Relaxed structures: NbCo2

In NbCo2, a fraction x of the Co atoms was replaced by Ni. Every composition used one cell of 12 atoms with 8 of these sites, and the atoms and the lattice relaxed.

NbNi2 (P63/mmc), relaxed in PBEsol (VASP):
{"group": "P6_3/mmc", "cell": {"a": 4.738, "c": 7.703}, "sites": [["Nb", "4f", "1/3", "2/3", 0.0556], ["Ni", "2a", 0, 0, 0], ["Ni", "6h", 0.1686, 0.3373, 0.75]]}
